Na4Li2VO5 (Cmcm)

The starting structure is that of Na6PbO5 (Cmcm), with Pb replaced by V, and the Na on one of its sites replaced by Li.

Method
VASP relaxed the atoms and the lattice in PBE+U, with PBE PAW potentials (Li_sv, O, Na_pv, V_pv), a 520 eV cutoff, Gaussian smearing of 0.05 eV, U = 3.25 eV on V d and 5×5×2 k-points along the computed cell's own vectors. r2SCAN was run once at that geometry, with no U, from the same starting spins. The spins are collinear and spin–orbit coupling is left out, so no moment has an orbital part. An atom's moment is the part within a sphere round it, so the atoms' moments needn't add up to the cell's. In a test, such moments on V to Ni lay typically 0.2 to 0.4 μB from measured ordered moments. In a test, a search of spin orders like the one below ended with antiparallel spins for three in four known antiferromagnets, and with parallel ones for seven in eight ferromagnets.

Computing times, on virtual CPUs of a shared server
Method | k-points | Work | Runs | Total CPU time
PBE+U (VASP) | 5×5×2 | 1 cell of 24 atoms, relaxed | 3 | 68 min
r2SCAN (VASP) | 5×5×2 | 1 cell of 24 atoms, fixed geometry | 1 | 57 min
A total includes any relaxation, mostly from another method's geometry, and further runs for band edges, spin states, other properties or references, whose cells and meshes can differ.

A machine-learned potential finds that the relaxed structure, once disturbed, distorts and gains about 14 meV per atom or more. The PBE+U formation energy is against the pure elements, each relaxed by the same method but with no U on V. It includes the fitted corrections of Wang et al. (2021) that the Materials Project uses: −0.687 eV for each O and −1.700 eV for each V. In a test on known compounds, such values lay typically 0.05 eV per atom from measured enthalpies, and over 0.18 in one case of ten. It doesn't show whether the crystal is stable against other compounds.

Structure
The crystal is orthorhombic, Cmcm (No. 63), with a = 10.338 Å, b = 5.735 Å, c = 9.973 Å. These and the sites are of the conventional cell, and the computed one has 24 atoms.

Element | Site | Position | Spin moment in PBE+U (μB) | Spin moment in r2SCAN (μB)
Li | 8f | 0, 0.2105, 0.0176 | 0.00 | 0.00
O | 4c | 0, 0.3644, 1/4 | −0.04 | −0.05
O | 16h | 0.3718, 0.2849, 0.1156 | −0.01 | 0.00
Na | 8g | 0.1885, 0.1228, 1/4 | 0.00 | 0.00
Na | 8e | 0.2744, 0, 0 | 0.00 | 0.00
V | 4c | 0, 0.6796, 1/4 | 1.01 | 0.98

Results
Net spin moment of the 24-atom cell: PBE+U gives 2.00 μB, r2SCAN gives 2.00 μB
Formation energy: PBE+U gives −1.939 eV/atom
Volume: PBE+U gives 12.32 Å³ per atom

In PBE+U the state given has parallel spins, and a gap at the computed k-points. Its spins started with sizes of 3 μB on V. The crystal was first relaxed from a start with parallel spins, and one other pattern of signs was then tried at that geometry. The first state is the one given. The other had antiparallel spins that cancel, and lay within 1 meV per atom of V of it, above or below. So small a difference leaves the true order open. The relaxation kept the symmetry of the atoms and their starting spins. Any distortions of under 0.02 Å were then averaged out.